Relaxed structures: GaAlAs2

Films of GaAlAs2 with (11-20) faces were cut to different thicknesses. Each has the bulk's composition, and bare surfaces. Indices refer to the conventional cell of the ordered crystal (R3m). On the cubic axes of the simpler crystal in which Al and Ga aren't told apart, (11-20) is of the type {110}. The in-plane lattice was held at the bulk's, and all atoms relaxed.

The (11-20) surface of GaAlAs2 (R3m), 4.0 Å film, relaxed in r2SCAN (VASP):
8
Lattice="6.9468 -0.0001 0 -2.3168 6.5511 0 0 0 15.0057" pbc="T T F"
As 3.653 2.326 6.27
As -0.981 5.609 6.28
Al 3.291 0.133 7.249
Ga 5.613 3.397 7.217
Ga 6.772 0.121 7.788
Al 2.132 3.408 7.757
As 0.177 2.333 8.726
As 2.495 5.601 8.736

The (11-20) surface of GaAlAs2 (R3m), 6.0 Å film, relaxed in r2SCAN (VASP):
12
Lattice="6.9468 -0.0001 0 -2.3168 6.5511 0 0 0 17.0115" pbc="T T F"
As 3.459 2.462 6.281
As -1.174 5.745 6.271
Al 3.303 0.119 6.882
Ga 5.612 3.402 6.87
As 0.169 2.347 8.506
Al 2.525 3.12 8.506
As 2.478 5.606 8.506
Ga -2.109 6.415 8.506
Al 3.303 0.119 10.129
Ga 5.612 3.402 10.142
As 3.459 2.462 10.731
As -1.174 5.745 10.74

The (11-20) surface of GaAlAs2 (R3m), 8.0 Å film, relaxed in r2SCAN (VASP):
16
Lattice="6.9468 -0.0001 0 -2.3168 6.5511 0 0 0 19.0172" pbc="T T F"
As 3.462 2.465 6.254
As -1.183 5.745 6.262
Al 3.244 0.161 6.984
Ga 5.57 3.43 6.962
Al 2.45 3.183 8.376
Ga -2.197 6.467 8.394
As 0.121 2.381 8.549
As 2.422 5.646 8.56
As 3.58 2.37 10.457
As -1.038 5.657 10.468
Ga -1.039 3.192 10.623
Al 1.292 6.459 10.641
Al 2.086 3.437 12.033
Ga 6.728 0.155 12.055
As -0.024 2.47 12.755
As 2.303 5.741 12.763

The (11-20) surface of GaAlAs2 (R3m), 8.0 Å film, relaxed in PBEsol (VASP):
16
Lattice="6.9464 0 0 -2.3165 6.5505 0 0 0 19.0172" pbc="T T F"
As 3.462 2.467 6.23
As -1.192 5.748 6.258
Al 3.23 0.171 7.025
Ga 5.559 3.437 6.987
Al 2.461 3.174 8.364
Ga -2.19 6.465 8.396
As 0.125 2.378 8.555
As 2.434 5.637 8.576
As 3.592 2.362 10.441
As -1.033 5.653 10.462
Ga -1.032 3.19 10.621
Al 1.303 6.449 10.653
Ga 6.717 0.162 12.031
Al 2.072 3.446 11.992
As -0.034 2.473 12.759
As 2.304 5.742 12.787
